Pt2STe3 (P3m1)

Pt2STe3 was built from Pt2SSe3 (P3m1; itself made from PtSe2 by substitution) by replacing Se by Te.

The geometry is from PBE+D3(BJ) (GPAW, 500 eV cutoff) under symmetry constraints.

Computing times, on virtual CPUs of a shared server
Method | k-points | One run
PBE+D3(BJ) (GPAW) | 11×11×4 | 2.5 min on 2 CPUs
r2SCAN+rVV10 (VASP) | 11×11×4 | not given
One run is the wall time to compute the 6-atom cell from scratch, at fixed geometry with those k-points, plus any analysis of its bands, orbitals and charges, which differs between methods.

The density of states is a broadened average over interpolated bands, and can be 20% or more from the value at the Fermi level itself. The formation energy's elemental references include the S8 molecule.

The crystal is trigonal (P3m1). Its primitive cell in POSCAR format:
Pt2STe3
1.0
3.9504 0 0
-1.9752 3.4212 0
0 0 9.754
S Te Pt
1 3 2
Direct
0 0 0.8677
0 0 0.367
0.6667 0.3333 0.1198
0.6667 0.3333 0.6539
0.3333 0.6667 0.9824
0.3333 0.6667 0.5092

Formation energy (eV/atom): PBE+D3(BJ) gives −0.377
Volume per atom (Å³): PBE+D3(BJ) gives 21.97
Density of states within 0.4 eV of E_F (states/eV per atom): PBE+D3(BJ) gives 0.36

It has no band gap in PBE+D3(BJ), and the states at the Fermi level are mainly Pt d and Te p.